Tetragonal Ti4Nb3C3N4 from first principles

The starting structure is that of TiN (Fm-3m), with 3/7 of the Ti replaced by Nb and 3/7 of the N replaced by C in one ordered arrangement.

r2SCAN: meta-GGA DFT (VASP), gave the structure
MACE-MPA-0: machine-learned potential, relaxed for itself

Computing times, on virtual CPUs of a shared Intel Xeon server
Method | k-points | One run
r2SCAN (VASP) | 11×11×11 | 4.3 min on 12 CPUs
LAK (VASP) | 11×11×11 | 12 min on 8 CPUs
MACE-MPA-0 | n/a | under 1 s on 1 CPU
One run is the wall time to compute the 14-atom cell from scratch, at fixed geometry with those k-points, plus any analysis of its bands, orbitals and charges, which differs between methods.

The formation energy's elemental references include diamond-cubic C. The density of states is a broadened average over interpolated bands, and can be 20% or more from the value at the Fermi level itself. The k-mesh alone can make changes of about 3% in the density of states, so its trend here is hardly resolved.

The crystal is tetragonal (I4mm). Its primitive cell in extended XYZ format, in Å:
14
Lattice="0 -3.0862 0 -3.0862 0 0 1.5431 -1.5431 -15.2039" pbc="T T T"
C 0 -3.086 -2.114
C -1.543 -1.543 -8.645
C 0 -3.086 -10.951
N -1.543 -1.543 -4.326
N 0 -3.086 -6.476
N -1.543 -1.543 -13.117
N 0 -3.086 -15.189
Ti 0 -3.086 -0.046
Ti -1.543 -1.543 -2.115
Ti -1.543 -1.543 -6.532
Ti 0 -3.086 -13.089
Nb 0 -3.086 -4.239
Nb 0 -3.086 -8.707
Nb -1.543 -1.543 -10.882

Formation energy (eV/atom): r2SCAN gives −1.361, MACE-MPA-0 gives −1.194
Bulk modulus (GPa): MACE-MPA-0 gives 282
Density of states within 0.4 eV of E_F (states/eV per atom): r2SCAN gives 0.39

At 0 K, MACE-MPA-0 finds no imaginary vibration in a supercell of 56 atoms.